In8PAs6Sb (Pmm2)

The starting structure is that of In4PAs3 (Pmm2), with half of the P replaced by Sb in one ordered arrangement.

Method
Structure relaxed by PBEsol in the program VASP. Relaxed separately: the machine-learned potential PET-OMAD-S.

Computing times, on virtual CPUs of a shared server
Method | k-points | One run
PBEsol (VASP) | 3×3×5 | 4.4 min on 2 CPUs
r2SCAN+rVV10 (VASP) | 3×3×5 | 5.7 min on 6 CPUs
PET-OMAD-S | n/a | under 1 s on 1 CPU
One run is the wall time to compute the 16-atom cell from scratch, at fixed geometry with those k-points, plus any analysis of its bands, orbitals and charges, which differs between methods.

The formation energy's elemental references include orthorhombic P.

Properties
Property | PBEsol | PET-OMAD-S
Formation energy (eV/atom) | −0.168 | −0.173
Volume per atom (Å³) | 28.64 | 28.61
Bulk modulus (GPa) | n/a | 52

It has no band gap in PBEsol. The tight-binding model GFN1-xTB has no result, as its cell changes shape by over a third as it relaxes.

Stability
At 0 K, PET-OMAD-S finds no imaginary vibration in a supercell of 32 atoms.

Structure
The crystal is orthorhombic, Pmm2 (No. 25), with a = 8.656 Å, b = 8.673 Å, c = 6.103 Å. Its sites are P 1c (1/2, 0, 0.251); As 4i (0.248, 0.244, 0.750), 1a (0, 0, 0.249), 1b (0, 1/2, 0.250); In 2e (0.254, 0, 0.010), 2g (0, 0.247, 0.498), 2h (1/2, 0.235, 0.506), 2f (0.241, 1/2, 0.985); Sb 1d (1/2, 1/2, 0.251).